Relaxed structures: Mg2SnGeN4

A uniaxial stress strained Mg2SnGeN4 along [100]. Positive strain is tensile. Indices refer to the conventional cell of the ordered crystal (Pmn21). The atoms and the rest of the lattice relaxed, so that the only stress is the imposed one.

Mg2SnGeN4 (Pmn21), relaxed in SCAN+rVV10 (VASP):
{"group": "Pmn2_1", "cell": {"a": 6.523, "b": 5.836, "c": 5.316}, "sites": [["Ge", "2a", 0, 0.3335, 0.006], ["Mg", "4b", 0.2489, 0.8347, 0.9996], ["N", "2a", 0, 0.3291, 0.3556], ["N", "2a", 0, 0.6373, 0.8936], ["N", "4b", 0.2335, 0.1755, 0.8922], ["Sn", "2a", 0, 0.654, 0.5026]]}

Mg2SnGeN4 (Pmn21), relaxed in LDA (CP2K):
{"group": "Pmn2_1", "cell": {"a": 6.456, "b": 5.82, "c": 5.296}, "sites": [["Ge", "2a", 0, 0.3344, 0.006], ["Mg", "4b", 0.2493, 0.834, 0.9996], ["N", "2a", 0, 0.3344, 0.353], ["N", "2a", 0, 0.6337, 0.8894], ["N", "4b", 0.2345, 0.1774, 0.8949], ["Sn", "2a", 0, 0.653, 0.504]]}

Mg2SnGeN4 (Pmn21), -0.5% uniaxial strain along [100], relaxed in r2SCAN (our DFT code):
{"group": "Pmn2_1", "cell": {"a": 6.5, "b": 5.864, "c": 5.334}, "sites": [["Ge", "2a", 0, 0.3334, 0.0059], ["Mg", "4b", 0.249, 0.8345, 0.9997], ["N", "2a", 0, 0.3311, 0.3545], ["N", "2a", 0, 0.6353, 0.8925], ["N", "4b", 0.2339, 0.1755, 0.8928], ["Sn", "2a", 0, 0.6534, 0.5035]]}

Mg2SnGeN4 (Pmn21), -0.5% uniaxial strain along [100], relaxed in PBEsol (our DFT code):
{"group": "Pmn2_1", "cell": {"a": 6.498, "b": 5.877, "c": 5.338}, "sites": [["Ge", "2a", 0, 0.3339, 0.0057], ["Mg", "4b", 0.2489, 0.8346, 0.9998], ["N", "2a", 0, 0.3313, 0.3548], ["N", "2a", 0, 0.6356, 0.8924], ["N", "4b", 0.2341, 0.1751, 0.8927], ["Sn", "2a", 0, 0.6531, 0.5035]]}

Mg2SnGeN4 (Pmn21), -0.5% uniaxial strain along [100], relaxed in HSE06 (our DFT code):
{"group": "Pmn2_1", "cell": {"a": 6.487, "b": 5.858, "c": 5.323}, "sites": [["Ge", "2a", 0, 0.3336, 0.0057], ["Mg", "4b", 0.249, 0.8345, 0.9996], ["N", "2a", 0, 0.3321, 0.3545], ["N", "2a", 0, 0.6348, 0.8913], ["N", "4b", 0.2345, 0.1763, 0.8937], ["Sn", "2a", 0, 0.6531, 0.5033]]}

Mg2SnGeN4 (Pmn21), -1% uniaxial strain along [100], relaxed in r2SCAN (our DFT code):
{"group": "Pmn2_1", "cell": {"a": 6.467, "b": 5.873, "c": 5.339}, "sites": [["Ge", "2a", 0, 0.3334, 0.0059], ["Mg", "4b", 0.2489, 0.8348, 0], ["N", "2a", 0, 0.3313, 0.3541], ["N", "2a", 0, 0.6346, 0.8923], ["N", "4b", 0.2341, 0.1751, 0.8926], ["Sn", "2a", 0, 0.6528, 0.5038]]}

Mg2SnGeN4 (Pmn21), -1% uniaxial strain along [100], relaxed in PBEsol (our DFT code):
{"group": "Pmn2_1", "cell": {"a": 6.465, "b": 5.885, "c": 5.344}, "sites": [["Ge", "2a", 0, 0.3339, 0.0057], ["Mg", "4b", 0.2489, 0.8349, 0.0001], ["N", "2a", 0, 0.3316, 0.3544], ["N", "2a", 0, 0.6349, 0.8922], ["N", "4b", 0.2342, 0.1746, 0.8925], ["Sn", "2a", 0, 0.6525, 0.5038]]}

Mg2SnGeN4 (Pmn21), -1% uniaxial strain along [100], relaxed in HSE06 (our DFT code):
{"group": "Pmn2_1", "cell": {"a": 6.455, "b": 5.866, "c": 5.328}, "sites": [["Ge", "2a", 0, 0.3335, 0.0058], ["Mg", "4b", 0.2489, 0.8348, 0.9999], ["N", "2a", 0, 0.3324, 0.3541], ["N", "2a", 0, 0.6341, 0.8911], ["N", "4b", 0.2346, 0.1758, 0.8935], ["Sn", "2a", 0, 0.6526, 0.5036]]}

Mg2SnGeN4 (Pmn21), -1.5% uniaxial strain along [100], relaxed in r2SCAN (our DFT code):
{"group": "Pmn2_1", "cell": {"a": 6.434, "b": 5.881, "c": 5.344}, "sites": [["Ge", "2a", 0, 0.3334, 0.006], ["Mg", "4b", 0.2489, 0.8351, 0.0003], ["N", "2a", 0, 0.3316, 0.3538], ["N", "2a", 0, 0.634, 0.8922], ["N", "4b", 0.2342, 0.1746, 0.8924], ["Sn", "2a", 0, 0.6522, 0.5041]]}

Mg2SnGeN4 (Pmn21), -1.5% uniaxial strain along [100], relaxed in PBEsol (our DFT code):
{"group": "Pmn2_1", "cell": {"a": 6.433, "b": 5.894, "c": 5.349}, "sites": [["Ge", "2a", 0, 0.3339, 0.0058], ["Mg", "4b", 0.2488, 0.8352, 0.0004], ["N", "2a", 0, 0.3318, 0.354], ["N", "2a", 0, 0.6342, 0.892], ["N", "4b", 0.2344, 0.1741, 0.8923], ["Sn", "2a", 0, 0.6519, 0.5041]]}

Mg2SnGeN4 (Pmn21), -1.5% uniaxial strain along [100], relaxed in SCAN+rVV10 (VASP):
{"group": "Pmn2_1", "cell": {"a": 6.425, "b": 5.863, "c": 5.333}, "sites": [["Ge", "2a", 0, 0.3331, 0.0058], ["Mg", "4b", 0.2486, 0.8358, 0.0006], ["N", "2a", 0, 0.3294, 0.3543], ["N", "2a", 0, 0.635, 0.8931], ["N", "4b", 0.2343, 0.1742, 0.8915], ["Sn", "2a", 0, 0.6513, 0.5039]]}

Mg2SnGeN4 (Pmn21), -1.5% uniaxial strain along [100], relaxed in HSE06 (our DFT code):
{"group": "Pmn2_1", "cell": {"a": 6.422, "b": 5.875, "c": 5.333}, "sites": [["Ge", "2a", 0, 0.3335, 0.0058], ["Mg", "4b", 0.2489, 0.8351, 0.0002], ["N", "2a", 0, 0.3327, 0.3537], ["N", "2a", 0, 0.6335, 0.891], ["N", "4b", 0.2348, 0.1753, 0.8933], ["Sn", "2a", 0, 0.652, 0.5039]]}

Mg2SnGeN4 (Pmn21), -1.5% uniaxial strain along [100], relaxed in LDA (CP2K):
{"group": "Pmn2_1", "cell": {"a": 6.359, "b": 5.846, "c": 5.307}, "sites": [["Ge", "2a", 0, 0.335, 0.0062], ["Mg", "4b", 0.2493, 0.8363, 0.0003], ["N", "2a", 0, 0.3348, 0.3522], ["N", "2a", 0, 0.6325, 0.8892], ["N", "4b", 0.2349, 0.1768, 0.8943], ["Sn", "2a", 0, 0.6509, 0.5048]]}

Mg2SnGeN4 (Pmn21), -1.5% uniaxial strain along [100], other dimensions held, relaxed in r2SCAN (our DFT code):
{"group": "Pmn2_1", "cell": {"a": 6.434, "b": 5.856, "c": 5.329}, "sites": [["Ge", "2a", 0, 0.3332, 0.0059], ["Mg", "4b", 0.2489, 0.8351, 0.0003], ["N", "2a", 0, 0.3311, 0.3541], ["N", "2a", 0, 0.6347, 0.8925], ["N", "4b", 0.2341, 0.1745, 0.8921], ["Sn", "2a", 0, 0.6527, 0.504]]}

Mg2SnGeN4 (Pmn21), -1.5% uniaxial strain along [100], other dimensions held, relaxed in PBEsol (our DFT code):
{"group": "Pmn2_1", "cell": {"a": 6.433, "b": 5.868, "c": 5.333}, "sites": [["Ge", "2a", 0, 0.3337, 0.0057], ["Mg", "4b", 0.2488, 0.8352, 0.0004], ["N", "2a", 0, 0.3313, 0.3544], ["N", "2a", 0, 0.635, 0.8924], ["N", "4b", 0.2343, 0.1741, 0.892], ["Sn", "2a", 0, 0.6525, 0.504]]}

Mg2SnGeN4 (Pmn21), -1.5% uniaxial strain along [100], other dimensions held, relaxed in HSE06 (our DFT code):
{"group": "Pmn2_1", "cell": {"a": 6.422, "b": 5.849, "c": 5.317}, "sites": [["Ge", "2a", 0, 0.3333, 0.0058], ["Mg", "4b", 0.2489, 0.8351, 0.0002], ["N", "2a", 0, 0.3321, 0.3541], ["N", "2a", 0, 0.6342, 0.8913], ["N", "4b", 0.2347, 0.1753, 0.893], ["Sn", "2a", 0, 0.6525, 0.5038]]}
